Orthorhombic CaRhFeAsP from first principles

This crystal was built from CaRuFeP2 (I-4m2) by replacing Ru by Rh, then replacing 50% of the P by As in an ordered pattern.

Method
r2SCAN: meta-GGA DFT (VASP), gave the structure
HSE06: hybrid DFT (VASP), at the r2SCAN geometry
PBEsol: plane-wave DFT (GPAW), relaxed for itself
PET-OMat-S: machine-learned potential, relaxed for itself

Computing times, on virtual CPUs of a shared Intel Xeon server
Method | k-points | One run
r2SCAN (VASP) | 10×10×10 | not given
r2SCAN (GPAW) | 10×10×10 | 4.9 min on 8 CPUs
PBEsol (GPAW) | 10×10×10 | 2.9 min on 2 CPUs
MS2 (VASP) | 10×10×10 | not given
mBEEF (VASP) | 10×10×10 | not given
HSE06 (VASP) | 8×8×8 | not given
PET-OMat-S | n/a | under 1 s on 1 CPU
PBEsol+DMFT (w2dynamics) | 10×10×10 | not given
One run is the wall time to compute the 5-atom cell from scratch, at fixed geometry with those k-points, plus any analysis of its bands, orbitals and charges, which differs between methods. HSE06 (VASP) takes its exact exchange from every second k-point along each axis. DMFT's k-points and times are for primitive cells, which can have fewer atoms, and one run covers its bands and all the iterations of its loop.

The properties listed below are for a state with no moment on Fe. The formation energy's elemental references include orthorhombic P. HSE06 tends to make a metal's bands too wide and its moments too large, so a GGA is often nearer to measurement. The density of states is a broadened average over interpolated bands, and can be 20% or more from the value at the Fermi level itself. The k-mesh alone can make changes of about 3% in the density of states, so its trend here is hardly resolved.

Structure
The crystal is orthorhombic (Imm2). Its primitive cell in extended XYZ format, in Å:
5
Lattice="0.0009 0 -3.8886 -3.9318 0 -0.0009 -1.9654 5.4837 -1.9447" pbc="T T T"
As -1.965 1.443 -1.945
P -3.931 3.931 -3.889
Ca -1.965 5.439 -1.945
Fe -3.931 2.808 -1.945
Rh -1.965 2.83 -3.889

Properties
Formation energy (eV/atom): r2SCAN gives −0.746, PBEsol gives −0.797, PET-OMat-S gives −0.758
Volume per atom (Å³): r2SCAN gives 16.77, PBEsol gives 15.82, PET-OMat-S gives 16.63
Bulk modulus (GPa): PET-OMat-S gives 66
Density of states at E_F (states/eV per atom): r2SCAN gives 0.41, HSE06 gives 0.29, PBEsol gives 0.48

It has no band gap in r2SCAN. It has none in HSE06 either. Dynamical mean-field theory (PBEsol+DMFT in w2dynamics; U = 6.6 eV and J = 0.82 eV on Fe d; U = 4.5 eV and J = 0.67 eV on Rh d; a static U of 2 eV on As p and 2 eV on P p) describes the paramagnet at 600 K. Such results depend on U and J, and some true Mott insulators stay metals. The paramagnet is a Fermi liquid. It has a mass enhancement of 1.3 and no large unscreened d moment.

Stability
At 0 K, PET-OMat-S finds no imaginary vibration in a supercell of 40 atoms.